Relaxed structures: Sr2NiSi3

One point defect at a time was put into Sr2NiSi3: Si vacancy (next to 2 Ni and 1 Si); Si-on-Ni antisite. The perfect cell has 24 atoms. Its lattice was held, and the atoms relaxed.

Sr2NiSi3 (Pmm2), relaxed in PBEsol:
{"group": "Pmm2", "cell": {"a": 3.931, "b": 4.642, "c": 7.092}, "sites": [["Ni", "1b", 0, 0.5, 0.3288], ["Si", "1b", 0, 0.5, 0.6466], ["Si", "1d", 0.5, 0.5, 0.1754], ["Si", "1d", 0.5, 0.5, 0.8389], ["Sr", "1a", 0, 0, 0.0012], ["Sr", "1c", 0.5, 0, 0.4922]]}

A neutral Si vacancy (next to 2 Ni and 1 Si) in Sr2NiSi3 (Pmm2), 24-atom cell, relaxed in r2SCAN:
{"group": "Fmm2", "cell": {"a": 9.437, "b": 15.796, "c": 14.272}, "sites": [["Ni", "8c", 0, 0.1261, 0.9628], ["Ni", "8c", 0, 0.1378, 0.4517], ["Si", "4a", 0, 0, 0.0346], ["Si", "4a", 0, 0, 0.2018], ["Si", "4a", 0, 0, 0.7057], ["Si", "8c", 0, 0.1227, 0.8048], ["Si", "8c", 0, 0.1236, 0.2983], ["Si", "8c", 0, 0.2482, 0.7089], ["Si", "8c", 0, 0.2491, 0.0421], ["Sr", "8b", 0.25, 0.25, 0.3805], ["Sr", "8d", 0.2464, 0, 0.3785], ["Sr", "16e", 0.2458, 0.1246, 0.6248]]}

A neutral Si vacancy (next to 2 Ni and 1 Si) in Sr2NiSi3 (Pmm2), 24-atom cell, relaxed in PBEsol:
{"group": "Fmm2", "cell": {"a": 9.283, "b": 15.722, "c": 14.184}, "sites": [["Ni", "8c", 0, 0.1264, 0.9624], ["Ni", "8c", 0, 0.1347, 0.4538], ["Si", "4a", 0, 0, 0.0342], ["Si", "4a", 0, 0, 0.2019], ["Si", "4a", 0, 0, 0.7035], ["Si", "8c", 0, 0.1222, 0.8041], ["Si", "8c", 0, 0.1236, 0.2989], ["Si", "8c", 0, 0.2482, 0.709], ["Si", "8c", 0, 0.2496, 0.0416], ["Sr", "8b", 0.25, 0.25, 0.3806], ["Sr", "8d", 0.246, 0, 0.3789], ["Sr", "16e", 0.2466, 0.1247, 0.6246]]}

A neutral Si-on-Ni antisite in Sr2NiSi3 (Pmm2), 24-atom cell, relaxed in r2SCAN:
{"group": "Fmm2", "cell": {"a": 9.437, "b": 15.796, "c": 14.272}, "sites": [["Ni", "4a", 0, 0, 0.0839], ["Ni", "8c", 0, 0.2457, 0.0837], ["Si", "4a", 0, 0, 0.4224], ["Si", "4a", 0, 0, 0.5911], ["Si", "4a", 0, 0, 0.9261], ["Si", "8c", 0, 0.1226, 0.1629], ["Si", "8c", 0, 0.1233, 0.8298], ["Si", "8c", 0, 0.1271, 0.3313], ["Si", "8c", 0, 0.1343, 0.6628], ["Si", "8c", 0, 0.2491, 0.9265], ["Sr", "8b", 0.25, 0.25, 0.2508], ["Sr", "8d", 0.2496, 0, 0.2501], ["Sr", "16e", 0.2473, 0.1255, 0.0036]]}

A neutral Si-on-Ni antisite in Sr2NiSi3 (Pmm2), 24-atom cell, relaxed in PBEsol:
{"group": "Fmm2", "cell": {"a": 9.283, "b": 15.722, "c": 14.184}, "sites": [["Ni", "4a", 0, 0, 0.0838], ["Ni", "8c", 0, 0.2454, 0.0836], ["Si", "4a", 0, 0, 0.4225], ["Si", "4a", 0, 0, 0.5912], ["Si", "4a", 0, 0, 0.9261], ["Si", "8c", 0, 0.1224, 0.163], ["Si", "8c", 0, 0.1233, 0.8297], ["Si", "8c", 0, 0.127, 0.3313], ["Si", "8c", 0, 0.1345, 0.6628], ["Si", "8c", 0, 0.249, 0.9263], ["Sr", "8b", 0.25, 0.25, 0.2509], ["Sr", "8d", 0.2498, 0, 0.2503], ["Sr", "16e", 0.2475, 0.1256, 0.0036]]}
